Crystal record: Y4AgAuZn2 (Pmm2)

This crystal was derived from Y2AuZn (Pmma) by making a 1 + 1 superlattice of Au and Cd (100) planes ({110} on the underlying cubic axes), then replacing Cd by Ag.

The geometry is from r2SCAN (VASP, 500 eV cutoff) under symmetry constraints. Single-point runs followed with the hybrid HSE06 (VASP). Values from PBEsol (VASP) and the machine-learned potential MACE-MPA-0 follow a separate relaxation.

Computing times, on virtual CPUs of a shared AMD EPYC server
Method | k-points | One run
r2SCAN (VASP) | 10×7×4 | not given
r2SCAN (GPAW) | 10×7×4 | 5 min on 8 CPUs
PBEsol (VASP) | 10×7×4 | not given
r2SCAN+rVV10 (VASP) | 10×7×4 | not given
HSE06 (VASP) | 8×6×4 | not given
HSEsol (VASP) | 8×6×4 | not given
MACE-MPA-0 | n/a | under 1 s on 1 CPU
One run is the wall time to compute the 8-atom cell from scratch, at fixed geometry with those k-points, plus any analysis of its bands, orbitals and charges, which differs between methods. HSE06 (VASP) takes its exact exchange from every second k-point along each axis. HSEsol (VASP) takes its exact exchange from every second k-point along each axis.

HSE06 tends to make a metal's bands too wide and its moments too large, so a GGA is often nearer to measurement. The density of states is a broadened average over interpolated bands, and can be 20% or more from the value at the Fermi level itself.

Formation energy (eV/atom): r2SCAN gives −0.536, PBEsol gives −0.491, MACE-MPA-0 gives −0.491
Volume per atom (Å³): r2SCAN gives 23.01, PBEsol gives 22.20, MACE-MPA-0 gives 23.45
Bulk modulus (GPa): MACE-MPA-0 gives 64
Density of states at E_F (states/eV per atom): r2SCAN gives 0.63, HSE06 gives 0.48, PBEsol gives 0.77

It has no band gap in r2SCAN. It has none in HSE06 or HSEsol either.

At 0 K, MACE-MPA-0 finds no imaginary vibration in a supercell of 64 atoms.

data_Y4AgAuZn2
_symmetry_space_group_name_H-M 'Pmm2'
_symmetry_Int_Tables_number 25
_cell_length_a 3.597
_cell_length_b 5.054
_cell_length_c 10.124
_cell_angle_alpha 90
_cell_angle_beta 90
_cell_angle_gamma 90
loop_
_atom_site_label
_atom_site_fract_x
_atom_site_fract_y
_atom_site_fract_z
Zn1 0.5 0 0.117
Zn2 0.5 0.5 0.8802
Y1 0 0 0.8778
Y2 0 0.5 0.1269
Y3 0 0 0.3708
Y4 0 0.5 0.6244
Ag1 0.5 0 0.6278
Au1 0.5 0.5 0.375